MnFeCo6Si8 (R3)

This crystal was derived from FeCo3Si4 (R3; itself made from CoSi by substitution) by replacing 50% of the Fe by Mn in an ordered pattern.

VASP relaxed the cell in PBEsol, with PBE PAW potentials (Si, Mn_pv, Fe, Co), a 500 eV cutoff, Gaussian smearing of 0.1 eV. A copy was also relaxed with the machine-learned potential PET-OMat-S.

Computing times, on virtual CPUs of a shared server
Method | k-points | One run
PBEsol (VASP) | 6×6×6 | 3.9 min on 12 CPUs
PET-OMat-S | n/a | under 1 s on 1 CPU
One run is the wall time to compute the 16-atom cell from scratch, at fixed geometry with those k-points, plus any analysis of its bands, orbitals and charges, which differs between methods.

The density of states is a broadened average over interpolated bands, and can be 20% or more from the value at the Fermi level itself. The formation energy's elemental references include antiferromagnetic fcc Mn. The spins were started parallel, and another order may lie lower.

Formation energy (eV/atom): PBEsol gives −0.679, PET-OMat-S gives −0.573
Spin moment per atom (μB): PBEsol gives 0.12
Volume per atom (Å³): PBEsol gives 10.68, PET-OMat-S gives 10.97
Bulk modulus (GPa): PET-OMat-S gives 213
Density of states within 0.4 eV of E_F (states/eV per atom): PBEsol gives 0.63

It has no band gap in PBEsol.

At 0 K, PET-OMat-S finds no imaginary vibration at the zone centre.

data_MnFeCo6Si8
_symmetry_space_group_name_H-M 'R3'
_symmetry_Int_Tables_number 146
_cell_length_a 6.233
_cell_length_b 6.233
_cell_length_c 15.241
_cell_angle_alpha 90
_cell_angle_beta 90
_cell_angle_gamma 120
loop_
_atom_site_label
_atom_site_fract_x
_atom_site_fract_y
_atom_site_fract_z
Si1 0 0 0.9224
Si2 0 0 0.4217
Si3 0.396 0.2876 0.0255
Si4 0.2253 0.27 0.1922
Mn1 0 0 0.5703
Fe1 0 0 0.0711
Co1 0.432 0.0761 0.1438
Co2 0.2576 0.0231 0.3101